Relaxed structures: MgPd2Cu

One point defect at a time was put into MgPd2Cu: Cu-on-Pd antisite; C interstitial; B interstitial. The perfect cell has 32 atoms. Its lattice was held, and the atoms relaxed.

MgPd2Cu (P4/mmm), relaxed in r2SCAN:
{"group": "P4/mmm", "cell": {"a": 4.192, "c": 3.238}, "sites": [["Cu", "1c", 0.5, 0.5, 0], ["Mg", "1a", 0, 0, 0], ["Pd", "2e", 0, 0.5, 0.5]]}

MgPd2Cu (P4/mmm), relaxed in PBEsol:
{"group": "P4/mmm", "cell": {"a": 4.148, "c": 3.26}, "sites": [["Cu", "1c", 0.5, 0.5, 0], ["Mg", "1a", 0, 0, 0], ["Pd", "2e", 0, 0.5, 0.5]]}

A neutral Cu-on-Pd antisite in MgPd2Cu (P4/mmm), 32-atom cell, relaxed in r2SCAN:
{"group": "Immm", "cell": {"a": 8.383, "b": 8.383, "c": 12.953}, "sites": [["Cu", "2b", 0, 0.5, 0.5], ["Cu", "8l", 0, 0.2493, 0.125], ["Cu", "8l", 0, 0.2551, 0.3767], ["Mg", "8m", 0.2487, 0, 0.1263], ["Mg", "8m", 0.2498, 0.5, 0.1243], ["Pd", "2a", 0, 0, 0], ["Pd", "2c", 0, 0, 0.5], ["Pd", "2d", 0, 0.5, 0], ["Pd", "4i", 0, 0, 0.2522], ["Pd", "4j", 0, 0.5, 0.2497], ["Pd", "8k", 0.25, 0.25, 0.25], ["Pd", "8n", 0.248, 0.254, 0.5]]}

A neutral Cu-on-Pd antisite in MgPd2Cu (P4/mmm), 32-atom cell, relaxed in PBEsol:
{"group": "Immm", "cell": {"a": 8.297, "b": 8.297, "c": 13.039}, "sites": [["Cu", "2a", 0, 0, 0], ["Cu", "8l", 0, 0.2451, 0.1236], ["Cu", "8l", 0, 0.2508, 0.3751], ["Mg", "8m", 0.2492, 0.5, 0.3737], ["Mg", "8m", 0.25, 0.5, 0.1242], ["Pd", "2b", 0, 0.5, 0.5], ["Pd", "2c", 0, 0, 0.5], ["Pd", "2d", 0, 0.5, 0], ["Pd", "4i", 0, 0, 0.2508], ["Pd", "4j", 0, 0.5, 0.2481], ["Pd", "8k", 0.25, 0.25, 0.25], ["Pd", "8n", 0.248, 0.2462, 0]]}

A neutral C interstitial in MgPd2Cu (P4/mmm), 32-atom cell, relaxed in r2SCAN:
{"group": "I4/mmm", "cell": {"a": 8.383, "c": 12.953}, "sites": [["C", "2a", 0, 0, 0], ["Cu", "4e", 0, 0, 0.1449], ["Cu", "4e", 0, 0, 0.3709], ["Cu", "8g", 0, 0.5, 0.1207], ["Mg", "16m", 0.2471, 0.2471, 0.3735], ["Pd", "8i", 0, 0.2472, 0], ["Pd", "8j", 0, 0.2479, 0.5], ["Pd", "16n", 0, 0.2569, 0.2509]]}

A neutral C interstitial in MgPd2Cu (P4/mmm), 32-atom cell, relaxed in PBEsol:
{"group": "I4/mmm", "cell": {"a": 8.297, "c": 13.039}, "sites": [["C", "2b", 0, 0, 0.5], ["Cu", "4e", 0, 0, 0.1285], ["Cu", "4e", 0, 0, 0.3564], ["Cu", "8g", 0, 0.5, 0.1215], ["Mg", "16m", 0.2474, 0.2474, 0.1265], ["Pd", "8i", 0, 0.2483, 0], ["Pd", "8j", 0, 0.2476, 0.5], ["Pd", "16n", 0, 0.2563, 0.249]]}

A neutral B interstitial in MgPd2Cu (P4/mmm), 32-atom cell, relaxed in r2SCAN:
{"group": "I4/mmm", "cell": {"a": 8.383, "c": 12.953}, "sites": [["B", "2a", 0, 0, 0], ["Cu", "4e", 0, 0, 0.1494], ["Cu", "4e", 0, 0, 0.372], ["Cu", "8g", 0, 0.5, 0.1216], ["Mg", "16m", 0.2496, 0.2496, 0.3739], ["Pd", "8i", 0, 0.2491, 0], ["Pd", "8j", 0, 0.248, 0.5], ["Pd", "16n", 0, 0.2573, 0.2528]]}

A neutral B interstitial in MgPd2Cu (P4/mmm), 32-atom cell, relaxed in PBEsol:
{"group": "I4/mmm", "cell": {"a": 8.297, "c": 13.039}, "sites": [["B", "2b", 0, 0, 0.5], ["Cu", "4e", 0, 0, 0.1275], ["Cu", "4e", 0, 0, 0.352], ["Cu", "8g", 0, 0.5, 0.1224], ["Mg", "16m", 0.2498, 0.2498, 0.1261], ["Pd", "8i", 0, 0.2482, 0], ["Pd", "8j", 0, 0.2505, 0.5], ["Pd", "16n", 0, 0.2566, 0.2472]]}
